Relaxed structures: Sr3Zn4Sb4

One point defect at a time was put into Sr3Zn4Sb4: Sr vacancy (17-fold site); Sb vacancy (6-fold site). The perfect cell has 33 atoms. Its lattice was held, and the atoms relaxed.

Sr3Zn4Sb4 (C2/m), relaxed in r2SCAN:
{"group": "C2/m", "cell": {"a": 9.052, "b": 15.404, "c": 5.009, "beta": 123.6}, "sites": [["Sb", "4h", 0, 0.2161, 0.5], ["Sb", "4i", 0.2132, 0.5, 0.7121], ["Sr", "2c", 0, 0, 0.5], ["Sr", "4g", 0, 0.3721, 0], ["Zn", "8j", 0.177, 0.1719, 0.177]]}

A neutral Sr vacancy (17-fold site) in Sr3Zn4Sb4 (C2/m), 33-atom cell, relaxed in PBEsol:
32
Lattice="2.4854 3.6802 7.6524 2.4854 3.6802 -7.6524 -9.9417 7.3604 0" pbc="T T T"
Zn 2.544 5.099 -4.762
Zn -7.515 9.622 -4.762
Sb 0.115 3.793 -4.31
Sb -5.086 10.928 -4.31
Sb -2.485 7.36 -3.301
Zn 0.178 6.029 -2.605
Zn -4.984 6.118 -2.613
Zn 0.013 8.603 -2.613
Zn -5.149 8.692 -2.605
Sr -2.47 3.644 -2.001
Sr -2.501 11.077 -2.001
Sr 2.413 7.291 -0.056
Sr -7.383 7.43 -0.056
Sb -0.032 5.096 -0.04
Sb -4.965 5.206 -0.017
Sr -2.485 7.36 0.005
Sb -0.006 9.515 -0.017
Sb -4.939 9.625 -0.04
Sb -0.029 2.044 0.082
Sb -4.942 12.677 0.082
Sr 2.485 3.68 1.776
Sr -2.441 3.625 1.994
Sr -2.53 11.095 1.994
Zn 0.024 6.142 2.485
Zn -4.995 8.579 2.485
Zn -4.982 6.017 2.615
Zn 0.011 8.704 2.615
Sb -2.485 7.36 3.296
Sb 0.221 3.959 4.296
Sb -5.192 10.761 4.296
Zn 2.712 5.206 5.028
Zn -7.683 9.515 5.028

A neutral Sb vacancy (6-fold site) in Sr3Zn4Sb4 (C2/m), 33-atom cell, relaxed in PBEsol:
32
Lattice="2.4854 3.6802 7.6524 2.4854 3.6802 -7.6524 -9.9417 7.3604 0" pbc="T T T"
Zn -7.384 10.591 -5.508
Sb -4.971 11.041 -4.425
Sb 0.198 3.978 -4.33
Zn -7.514 8.574 -3.787
Sb -2.783 6.977 -3.366
Zn -5.201 8.482 -2.675
Zn -0.087 6.133 -2.583
Zn 0.087 8.588 -2.583
Sr -2.485 3.68 -2.059
Sr -2.643 10.844 -2.042
Sr -7.298 11.238 -2.042
Sr -7.456 7.36 -0.492
Sr -2.394 7.254 -0.067
Sr 2.394 7.467 -0.067
Sb -4.926 9.339 -0.06
Sb -5.016 12.743 -0.06
Sb 0.027 2.166 0.043
Sb 0.081 5.088 -0.045
Sb -4.998 5.194 0.043
Sb -0.081 9.633 -0.045
Sr -7.315 10.879 1.903
Sr -2.627 11.203 1.903
Sr -2.485 3.68 2.064
Zn -5.043 7.81 2.145
Zn 0.109 6.126 2.495
Zn -0.109 8.595 2.495
Sb -2.683 7.062 3.322
Zn -4.913 9.827 3.865
Sb 0.297 4.063 4.286
Zn 2.692 5.295 4.997
Zn -2.692 9.426 4.997
Zn -7.226 9.919 4.977

A neutral Sb vacancy (6-fold site) in Sr3Zn4Sb4 (C2/m), 33-atom cell, relaxed in r2SCAN:
32
Lattice="2.5043 3.7698 7.7019 2.5043 3.7698 -7.7019 -10.0172 7.5396 0" pbc="T T T"
Zn -7.49 10.536 -5.34
Sb -5.009 11.309 -4.512
Sb 0.355 4.433 -4.356
Zn -7.649 8.698 -3.596
Sb -2.918 6.928 -3.456
Zn 0.159 2.091 -2.917
Zn -0.201 6.355 -2.54
Zn -5.344 8.158 -2.536
Zn 0.201 8.725 -2.54
Sr -2.504 3.77 -2.186
Sr -2.783 11.071 -2.075
Sr -7.234 11.548 -2.075
Sb 0.074 2.404 -0.178
Sb -5.082 5.135 -0.178
Sr -7.513 7.54 -0.167
Sb 0.106 5.251 -0.065
Sr -2.455 7.367 -0.066
Sr 2.455 7.712 -0.066
Sb -4.934 9.445 -0.091
Sb -0.106 9.829 -0.065
Sb -5.083 13.174 -0.091
Sr -7.332 11.057 1.916
Sr -2.686 11.562 1.916
Sr -2.504 3.77 2.042
Zn -0.224 6.34 2.415
Zn -5.032 8.313 2.362
Zn 0.224 8.74 2.415
Sb -2.859 6.876 3.346
Zn -4.873 10.151 4.106
Sb 0.414 4.382 4.245
Zn -2.663 9.219 4.785
Zn -7.177 10.691 5.166
